Relaxed structures: Cd3HgSe3Te

In Cd3HgSe3Te, a fraction x of the Se atoms was replaced by S. Every composition used one cell of 8 atoms with 3 of these sites, and the atoms and the lattice relaxed.

Cd3HgSe3Te (Cm), relaxed in HSE06 (our DFT code):
{"group": "Cm", "cell": {"a": 16.348, "b": 4.429, "c": 7.65, "beta": 117.86}, "sites": [["Cd", "2a", 0.009, 0.5, 0.8377], ["Cd", "2a", 0.2501, 0, 0.9293], ["Cd", "2a", 0.4991, 0.5, 0.334], ["Hg", "2a", 0.2417, 0.5, 0.4011], ["Se", "2a", 0.0567, 0.5, 0.2236], ["Se", "2a", 0.0654, 0, 0.7298], ["Se", "2a", 0.3124, 0.5, 0.1466], ["Te", "2a", 0.3138, 0, 0.6462]]}

Cd3HgSe3Te (Cm), relaxed in PBEsol (our DFT code):
{"group": "Cm", "cell": {"a": 16.202, "b": 4.383, "c": 7.573, "beta": 117.85}, "sites": [["Cd", "2a", 0.0096, 0.5, 0.8373], ["Cd", "2a", 0.2508, 0, 0.9297], ["Cd", "2a", 0.4987, 0.5, 0.3344], ["Hg", "2a", 0.2403, 0.5, 0.3999], ["Se", "2a", 0.0556, 0.5, 0.2225], ["Se", "2a", 0.0662, 0, 0.73], ["Se", "2a", 0.3124, 0.5, 0.1472], ["Te", "2a", 0.3146, 0, 0.6472]]}

Cd3HgSe3Te (Cm), relaxed in r2SCAN (our DFT code):
{"group": "Cm", "cell": {"a": 16.335, "b": 4.427, "c": 7.633, "beta": 117.82}, "sites": [["Cd", "2a", 0.01, 0.5, 0.8375], ["Cd", "2a", 0.251, 0, 0.93], ["Cd", "2a", 0.4984, 0.5, 0.3342], ["Hg", "2a", 0.2402, 0.5, 0.4007], ["Se", "2a", 0.0553, 0.5, 0.2225], ["Se", "2a", 0.0664, 0, 0.7302], ["Se", "2a", 0.3123, 0.5, 0.1467], ["Te", "2a", 0.3147, 0, 0.6466]]}

Cd3HgSe3Te (Cm), relaxed in AM05 (VASP):
{"group": "Cm", "cell": {"a": 16.289, "b": 4.409, "c": 7.618, "beta": 117.87}, "sites": [["Cd", "2a", 0.009, 0.5, 0.1804], ["Cd", "2a", 0.2501, 0, 0.5714], ["Cd", "2a", 0.4989, 0.5, 0.664], ["Hg", "2a", 0.2417, 0.5, 0.0822], ["Se", "2a", 0.0565, 0.5, 0.8896], ["Se", "2a", 0.0655, 0, 0.4013], ["Se", "2a", 0.3124, 0.5, 0.4783], ["Te", "2a", 0.3142, 0, 0.9811]]}

Cd3HgSe3Te (Cm), relaxed in SOGGA11 (VASP):
{"group": "Cm", "cell": {"a": 16.893, "b": 4.556, "c": 7.885, "beta": 117.75}, "sites": [["Cd", "2a", 0.0012, 0, 0.6678], ["Cd", "2a", 0.252, 0.5, 0.0727], ["Cd", "2a", 0.4916, 0, 0.1607], ["Hg", "2a", 0.2561, 0, 0.5974], ["Se", "2a", 0.1877, 0, 0.855], ["Se", "2a", 0.4357, 0.5, 0.2713], ["Se", "2a", 0.4413, 0, 0.7745], ["Te", "2a", 0.1862, 0.5, 0.3523]]}

Cd3HgSe3Te (Cm), relaxed in r2SCAN+D3(BJ)-ATM (our DFT code):
{"group": "Cm", "cell": {"a": 16.264, "b": 4.408, "c": 7.596, "beta": 117.78}, "sites": [["Cd", "2a", 0.0103, 0.5, 0.8369], ["Cd", "2a", 0.2517, 0, 0.9305], ["Cd", "2a", 0.4982, 0.5, 0.3344], ["Hg", "2a", 0.2392, 0.5, 0.4007], ["Se", "2a", 0.0547, 0.5, 0.2217], ["Se", "2a", 0.067, 0, 0.7304], ["Se", "2a", 0.3122, 0.5, 0.1474], ["Te", "2a", 0.3151, 0, 0.6464]]}

Cd3HgSe3Te (Cm), relaxed in HSE03 (our DFT code):
{"group": "Cm", "cell": {"a": 16.368, "b": 4.434, "c": 7.659, "beta": 117.87}, "sites": [["Cd", "2a", 0.0091, 0.5, 0.8378], ["Cd", "2a", 0.25, 0, 0.9292], ["Cd", "2a", 0.4991, 0.5, 0.3339], ["Hg", "2a", 0.2418, 0.5, 0.4011], ["Se", "2a", 0.0567, 0.5, 0.2236], ["Se", "2a", 0.0654, 0, 0.7297], ["Se", "2a", 0.3124, 0.5, 0.1465], ["Te", "2a", 0.3139, 0, 0.6464]]}

Cd3HgSe3Te (Cm), relaxed in LDA (SIESTA):
{"group": "Cm", "cell": {"a": 15.881, "b": 4.338, "c": 7.472, "beta": 118.03}, "sites": [["Cd", "2a", 0.0092, 0.5, 0.1799], ["Cd", "2a", 0.2471, 0, 0.5627], ["Cd", "2a", 0.4994, 0.5, 0.672], ["Hg", "2a", 0.2464, 0.5, 0.0863], ["Se", "2a", 0.0591, 0.5, 0.8938], ["Se", "2a", 0.0619, 0, 0.4007], ["Se", "2a", 0.312, 0.5, 0.4789], ["Te", "2a", 0.3132, 0, 0.9739]]}

Cd3HgSe2STe (Cm), relaxed in HSE06 (our DFT code):
{"group": "Cm", "cell": {"a": 16.177, "b": 4.383, "c": 7.57, "beta": 117.87}, "sites": [["Cd", "2a", 0.0136, 0.5, 0.1936], ["Cd", "2a", 0.2452, 0, 0.5675], ["Cd", "2a", 0.4999, 0.5, 0.6565], ["Hg", "2a", 0.2411, 0.5, 0.0803], ["S", "2a", 0.0653, 0, 0.4012], ["Se", "2a", 0.0556, 0.5, 0.8886], ["Se", "2a", 0.3109, 0.5, 0.4774], ["Te", "2a", 0.3166, 0, 0.9832]]}

Cd3HgSe2STe (Cm), relaxed in PBEsol (our DFT code):
{"group": "Cm", "cell": {"a": 16.028, "b": 4.335, "c": 7.495, "beta": 117.81}, "sites": [["Cd", "2a", 0.0146, 0.5, 0.1961], ["Cd", "2a", 0.2458, 0, 0.5686], ["Cd", "2a", 0.4994, 0.5, 0.6548], ["Hg", "2a", 0.2394, 0.5, 0.0779], ["S", "2a", 0.0662, 0, 0.4027], ["Se", "2a", 0.0542, 0.5, 0.8874], ["Se", "2a", 0.311, 0.5, 0.4766], ["Te", "2a", 0.3178, 0, 0.9841]]}

Cd3HgSe2STe (Cm), relaxed in r2SCAN (our DFT code):
{"group": "Cm", "cell": {"a": 16.165, "b": 4.381, "c": 7.553, "beta": 117.85}, "sites": [["Cd", "2a", 0.0151, 0.5, 0.8337], ["Cd", "2a", 0.2463, 0, 0.9233], ["Cd", "2a", 0.4989, 0.5, 0.3433], ["Hg", "2a", 0.2392, 0.5, 0.4021], ["S", "2a", 0.0664, 0, 0.7298], ["Se", "2a", 0.054, 0.5, 0.2212], ["Se", "2a", 0.3106, 0.5, 0.1445], ["Te", "2a", 0.3179, 0, 0.6503]]}

Cd3HgSe2STe (Cm), relaxed in AM05 (VASP):
{"group": "Cm", "cell": {"a": 16.108, "b": 4.362, "c": 7.538, "beta": 117.82}, "sites": [["Cd", "2a", 0.0137, 0.5, 0.1942], ["Cd", "2a", 0.2452, 0, 0.5678], ["Cd", "2a", 0.4997, 0.5, 0.6563], ["Hg", "2a", 0.2409, 0.5, 0.0797], ["S", "2a", 0.0655, 0, 0.4017], ["Se", "2a", 0.0553, 0.5, 0.8885], ["Se", "2a", 0.3109, 0.5, 0.4773], ["Te", "2a", 0.3171, 0, 0.9828]]}

Cd3HgSe2STe (Cm), relaxed in SOGGA11 (VASP):
{"group": "Cm", "cell": {"a": 16.713, "b": 4.505, "c": 7.806, "beta": 117.74}, "sites": [["Cd", "2a", 0.0004, 0, 0.659], ["Cd", "2a", 0.0118, 0.5, 0.1888], ["Cd", "2a", 0.2432, 0, 0.5648], ["Hg", "2a", 0.2435, 0.5, 0.085], ["S", "2a", 0.0643, 0, 0.3995], ["Se", "2a", 0.0582, 0.5, 0.8913], ["Se", "2a", 0.3113, 0.5, 0.4792], ["Te", "2a", 0.3157, 0, 0.9807]]}

Cd3HgSe2STe (Cm), relaxed in r2SCAN+D3(BJ)-ATM (our DFT code):
{"group": "Cm", "cell": {"a": 16.093, "b": 4.363, "c": 7.516, "beta": 117.8}, "sites": [["Cd", "2a", 0.0157, 0.5, 0.8334], ["Cd", "2a", 0.2469, 0, 0.9235], ["Cd", "2a", 0.4984, 0.5, 0.3434], ["Hg", "2a", 0.2382, 0.5, 0.4024], ["S", "2a", 0.0669, 0, 0.7299], ["Se", "2a", 0.0532, 0.5, 0.2204], ["Se", "2a", 0.3104, 0.5, 0.1451], ["Te", "2a", 0.3185, 0, 0.6502]]}

Cd3HgSe2STe (Cm), relaxed in HSE03 (our DFT code):
{"group": "Cm", "cell": {"a": 16.194, "b": 4.388, "c": 7.579, "beta": 117.86}, "sites": [["Cd", "2a", 0.0136, 0.5, 0.1936], ["Cd", "2a", 0.2451, 0, 0.5675], ["Cd", "2a", 0.4998, 0.5, 0.6565], ["Hg", "2a", 0.2411, 0.5, 0.0804], ["S", "2a", 0.0653, 0, 0.4012], ["Se", "2a", 0.0556, 0.5, 0.8885], ["Se", "2a", 0.3109, 0.5, 0.4774], ["Te", "2a", 0.3167, 0, 0.9832]]}

Cd3HgSe2STe (Cm), relaxed in LDA (SIESTA):
{"group": "Cm", "cell": {"a": 15.736, "b": 4.294, "c": 7.357, "beta": 117.68}, "sites": [["Cd", "2a", 0.0003, 0, 0.6592], ["Cd", "2a", 0.0135, 0.5, 0.1924], ["Cd", "2a", 0.242, 0, 0.5621], ["Hg", "2a", 0.2443, 0.5, 0.0854], ["S", "2a", 0.0628, 0, 0.3979], ["Se", "2a", 0.0573, 0.5, 0.8893], ["Se", "2a", 0.3114, 0.5, 0.4821], ["Te", "2a", 0.3167, 0, 0.9799]]}

Cd3HgSeS2Te (Cm), relaxed in PBEsol (our DFT code):
{"group": "Cm", "cell": {"a": 15.834, "b": 4.297, "c": 7.408, "beta": 117.84}, "sites": [["Cd", "2a", 0.0155, 0.5, 0.1998], ["Cd", "2a", 0.252, 0, 0.5666], ["Cd", "2a", 0.4934, 0.5, 0.6468], ["Hg", "2a", 0.2388, 0.5, 0.0841], ["S", "2a", 0.0696, 0, 0.4073], ["S", "2a", 0.31, 0.5, 0.4748], ["Se", "2a", 0.0514, 0.5, 0.8838], ["Te", "2a", 0.3174, 0, 0.9851]]}

Cd3HgSeS2Te (Cm), relaxed in r2SCAN (our DFT code):
{"group": "Cm", "cell": {"a": 15.97, "b": 4.342, "c": 7.466, "beta": 117.79}, "sites": [["Cd", "2a", 0.0161, 0.5, 0.8324], ["Cd", "2a", 0.2523, 0, 0.9371], ["Cd", "2a", 0.493, 0.5, 0.3401], ["Hg", "2a", 0.2383, 0.5, 0.3944], ["S", "2a", 0.0698, 0, 0.7323], ["S", "2a", 0.3097, 0.5, 0.1441], ["Se", "2a", 0.0512, 0.5, 0.2197], ["Te", "2a", 0.3177, 0, 0.6482]]}

Cd3HgSeS2Te (Cm), relaxed in LDA (SIESTA):
{"group": "Cm", "cell": {"a": 15.518, "b": 4.259, "c": 7.281, "beta": 117.66}, "sites": [["Cd", "2a", 0.0148, 0.5, 0.1935], ["Cd", "2a", 0.2491, 0, 0.5633], ["Cd", "2a", 0.4938, 0.5, 0.6474], ["Hg", "2a", 0.2434, 0.5, 0.0963], ["S", "2a", 0.0667, 0, 0.4001], ["S", "2a", 0.3101, 0.5, 0.4822], ["Se", "2a", 0.0543, 0.5, 0.8819], ["Te", "2a", 0.316, 0, 0.9836]]}

Cd3HgS3Te (Cm), relaxed in HSE06 (our DFT code):
{"group": "Cm", "cell": {"a": 15.826, "b": 4.297, "c": 7.399, "beta": 117.76}, "sites": [["Cd", "2a", 0.0152, 0.5, 0.8408], ["Cd", "2a", 0.2515, 0, 0.938], ["Cd", "2a", 0.4982, 0.5, 0.3354], ["Hg", "2a", 0.2347, 0.5, 0.3887], ["S", "2a", 0.0528, 0.5, 0.2202], ["S", "2a", 0.0683, 0, 0.7319], ["S", "2a", 0.3124, 0.5, 0.1478], ["Te", "2a", 0.3153, 0, 0.6456]]}

Cd3HgS3Te (Cm), relaxed in r2SCAN (our DFT code):
{"group": "Cm", "cell": {"a": 15.809, "b": 4.298, "c": 7.371, "beta": 117.61}, "sites": [["Cd", "2a", 0.0167, 0.5, 0.8408], ["Cd", "2a", 0.2532, 0, 0.939], ["Cd", "2a", 0.4971, 0.5, 0.3362], ["Hg", "2a", 0.2319, 0.5, 0.388], ["S", "2a", 0.0505, 0.5, 0.2188], ["S", "2a", 0.0699, 0, 0.733], ["S", "2a", 0.3123, 0.5, 0.148], ["Te", "2a", 0.3166, 0, 0.6445]]}

Cd3HgS3Te (Cm), relaxed in SOGGA11 (VASP):
{"group": "Cm", "cell": {"a": 16.346, "b": 4.417, "c": 7.646, "beta": 117.77}, "sites": [["Cd", "2a", 0.0014, 0, 0.6672], ["Cd", "2a", 0.252, 0.5, 0.0654], ["Cd", "2a", 0.4861, 0, 0.1571], ["Hg", "2a", 0.261, 0, 0.6085], ["S", "2a", 0.188, 0, 0.8546], ["S", "2a", 0.4341, 0.5, 0.2701], ["S", "2a", 0.4438, 0, 0.7771], ["Te", "2a", 0.1853, 0.5, 0.3518]]}

Cd3HgS3Te (Cm), relaxed in r2SCAN+D3(BJ)-ATM (our DFT code):
{"group": "Cm", "cell": {"a": 15.736, "b": 4.282, "c": 7.329, "beta": 117.51}, "sites": [["Cd", "2a", 0.0034, 0, 0.6634], ["Cd", "2a", 0.2459, 0.5, 0.0605], ["Cd", "2a", 0.4827, 0, 0.1595], ["Hg", "2a", 0.2693, 0, 0.6121], ["S", "2a", 0.1879, 0, 0.8515], ["S", "2a", 0.4293, 0.5, 0.2666], ["S", "2a", 0.4504, 0, 0.7819], ["Te", "2a", 0.1828, 0.5, 0.3563]]}

Cd3HgS3Te (Cm), relaxed in LDA (SIESTA):
{"group": "Cm", "cell": {"a": 15.341, "b": 4.236, "c": 7.105, "beta": 117.3}, "sites": [["Cd", "2a", 0.0162, 0.5, 0.1775], ["Cd", "2a", 0.2559, 0, 0.5835], ["Cd", "2a", 0.4978, 0.5, 0.6414], ["Hg", "2a", 0.2281, 0.5, 0.0943], ["S", "2a", 0.0485, 0.5, 0.8623], ["S", "2a", 0.0722, 0, 0.3902], ["S", "2a", 0.314, 0.5, 0.4924], ["Te", "2a", 0.3155, 0, 0.0067]]}
